Computed properties of La2PdPtSi2 (Pc)

This crystal was built from LaPdSi (I41md) by replacing 50% of the Pd by Pt in an ordered pattern.

Method
Structure relaxed by r2SCAN in the program VASP. Also run on that structure: BEEF-vdW (VASP). Relaxed separately: PBEsol (VASP) and the machine-learned potential MACE-MPA-0.

Computing times, on virtual CPUs of a shared Intel Xeon server
Method | k-points | One run
r2SCAN (VASP) | 5×5×5 | 2.6 min on 16 CPUs
PBEsol (VASP) | 5×5×5 | 3 min on 4 CPUs
BEEF-vdW (VASP) | 5×5×5 | 11 min on 1 CPU
MACE-MPA-0 | n/a | under 1 s on 1 CPU
One run is the wall time to compute the 12-atom cell from scratch, at fixed geometry with those k-points, plus any analysis of its bands, orbitals and charges, which differs between methods.

BEEF-vdW is a GGA with nonlocal correlation for dispersion forces, fitted with surface chemistry in mind. The density of states is a broadened average over interpolated bands, and can be 20% or more from the value at the Fermi level itself. The k-mesh alone can make changes of about 3% in the density of states, so its trend here is hardly resolved.

Structure
The crystal is monoclinic (Pc). Its primitive cell in fractional coordinates:
a, b, c = 6.044, 6.047, 7.928 Å; α, β, γ = 112.47°, 90°, 90°
Si 0.5029 0.079 0.164
Si 0.9971 0.5829 0.1597
Si 0.7529 0.0829 0.6597
Si 0.2471 0.579 0.664
Pt 0.9987 0.413 0.8268
Pt 0.7513 0.913 0.3268
Pd 0.5014 0.9134 0.8261
Pd 0.2486 0.4134 0.3261
La 0.0009 0.0024 0.0018
La 0.4994 0.4989 0.0009
La 0.7491 0.5024 0.5018
La 0.2506 0.9989 0.5009

Properties
Method | Formation energy (eV/atom) | Volume per atom (Å³) | Bulk modulus (GPa) | Density of states within 0.4 eV of E_F (states/eV per atom)
r2SCAN | −1.137 | 22.31 | n/a | 0.60
PBEsol | −1.054 | 21.63 | n/a | 0.67
MACE-MPA-0 | −1.051 | 22.63 | 81 | n/a
BEEF-vdW | n/a | n/a | n/a | 0.66

It has no band gap in r2SCAN. r2SCAN in the program GPAW has no result, as it didn't converge within the allowed steps. PBEsol in the program GPAW has no result, as it didn't converge within the allowed steps.

Stability
At 0 K, MACE-MPA-0 finds no imaginary vibration in a supercell of 48 atoms.